Relaxed structures: BiSbTe3

Hydrostatic pressure was applied to BiSbTe3. The atoms and the lattice relaxed at each pressure.

BiSbTe3 (Cm), at 1 GPa, relaxed in PBE+D3(BJ) (VASP):
{"group": "Cm", "cell": {"a": 15.267, "b": 4.252, "c": 9.521, "beta": 93.68}, "sites": [["Bi", "2a", 0.2738, 0.5, 0.7922], ["Bi", "2a", 0.4799, 0.5, 0.2045], ["Sb", "2a", 0.0239, 0, 0.7941], ["Sb", "2a", 0.2271, 0, 0.2035], ["Te", "2a", 0.0737, 0.5, 0.3758], ["Te", "2a", 0.1337, 0.5, 0.998], ["Te", "2a", 0.1705, 0, 0.6182], ["Te", "2a", 0.3241, 0.5, 0.3774], ["Te", "2a", 0.3633, 0, 0.0062], ["Te", "2a", 0.43, 0, 0.6301]]}

BiSbTe3 (Cm), at 2 GPa, relaxed in PBE+D3(BJ) (VASP):
{"group": "Cm", "cell": {"a": 15.165, "b": 4.227, "c": 9.408, "beta": 93.37}, "sites": [["Bi", "2a", 0.2748, 0.5, 0.7895], ["Bi", "2a", 0.48, 0.5, 0.2022], ["Sb", "2a", 0.0239, 0, 0.7961], ["Sb", "2a", 0.2262, 0, 0.2065], ["Te", "2a", 0.0735, 0.5, 0.3767], ["Te", "2a", 0.1334, 0.5, 0.9982], ["Te", "2a", 0.1705, 0, 0.6156], ["Te", "2a", 0.3243, 0.5, 0.3804], ["Te", "2a", 0.3633, 0, 0.0059], ["Te", "2a", 0.43, 0, 0.6288]]}

BiSbTe3 (Cm), at 3 GPa, relaxed in PBE+D3(BJ) (VASP):
{"group": "Cm", "cell": {"a": 15.086, "b": 4.202, "c": 9.31, "beta": 93.04}, "sites": [["Bi", "2a", 0.2758, 0.5, 0.7868], ["Bi", "2a", 0.48, 0.5, 0.1998], ["Sb", "2a", 0.024, 0, 0.7983], ["Sb", "2a", 0.2254, 0, 0.2094], ["Te", "2a", 0.0731, 0.5, 0.3773], ["Te", "2a", 0.1334, 0.5, 0.9985], ["Te", "2a", 0.1705, 0, 0.6133], ["Te", "2a", 0.3245, 0.5, 0.383], ["Te", "2a", 0.3631, 0, 0.0054], ["Te", "2a", 0.4303, 0, 0.6281]]}
